Crystal record: Hf8VMo (P2/m)

Hf8VMo was modelled from Ta4Mo (R-3m) by replacing Ta by Hf, then relaxing it anew from a structure of space group C2/m, then making a 1 + 1 superlattice of Mo and V (100) planes.

r2SCAN: meta-GGA DFT (our DFT code), gave the structure
HSE06: hybrid DFT (our DFT code), at the r2SCAN geometry
PBEsol: plane-wave DFT (our DFT code), relaxed for itself

Computing times, on virtual CPUs of a shared AMD EPYC server
Method | k-points | One run
r2SCAN (our DFT code) | 10×6×2 | 2.7 min on 2 CPUs
r2SCAN (VASP) | 10×6×2 | not given
PBEsol (our DFT code) | 10×6×2 | 1.8 min on 2 CPUs
r2SCAN (our DFT code, second run) | 10×6×2 | 81 s on 2 CPUs
HSE06 (our DFT code) | 10×6×2 | 80 s on 16 CPUs
PBEsol+DMFT (w2dynamics) | 12×8×2 | not given
One run is the wall time to compute the 10-atom cell from scratch, at fixed geometry with those k-points, plus any analysis of its bands, orbitals and charges, which differs between methods. DMFT's k-points and times are for primitive cells, which can have fewer atoms, and one run covers its bands and all the iterations of its loop.

r2SCAN tends to overstate a metal's moments. HSE06 tends to make a metal's bands too wide and its moments too large, so a GGA is often nearer to measurement. The density of states is a broadened average over interpolated bands, and can be 20% or more from the value at the Fermi level itself. Bulk Hf8VMo (1 + 1 superlattice) was computed with parallel spins. At its relaxed geometry under PBEsol, the lower of two antiparallel starts ends within 15 meV per magnetic atom, so the true order is left open. That test may not hold for r2SCAN, which finds much larger moments.

The crystal is monoclinic, P2/m (No. 10), with a = 3.130 Å, b = 4.841 Å, c = 13.761 Å, β = 90.0°. Its sites are V 1a (0, 0, 0); Mo 1h (1/2, 1/2, 1/2); Hf 2m (0.270, 0, 0.1880), 2n (0.236, 1/2, 0.3140), 2m (0.234, 0, 0.5981), 2n (0.734, 1/2, 0.1003).

Formation energy (eV/atom): r2SCAN gives 0.058, PBEsol gives 0.085
Spin moment per atom (μB): r2SCAN gives 0.21, HSE06 gives 0.23, PBEsol gives 0.15
Volume per atom (Å³): r2SCAN gives 20.85, PBEsol gives 20.04
Density of states within 0.4 eV of E_F (states/eV per atom): r2SCAN gives 0.89, HSE06 gives 0.65, PBEsol gives 1.09

It has no band gap in r2SCAN. It has none in HSE06 either. Dynamical mean-field theory (PBEsol+DMFT in w2dynamics; U = 3.2 eV and J = 0.53 eV on Mo d; U = 4.9 eV and J = 0.64 eV on V d) describes the paramagnet at 600 K. Such results depend on U and J. The paramagnet is a metal whose carriers scatter off the localised d electrons of V, so no mass enhancement is given. It has unscreened d moments of up to 1.9 μB.

At 0 K, the machine-learned potential MACE-MPA-0 finds it unstable, with imaginary vibration in a supercell of 80 atoms (down to 123i cm⁻¹). In r2SCAN it is unstable against its elements.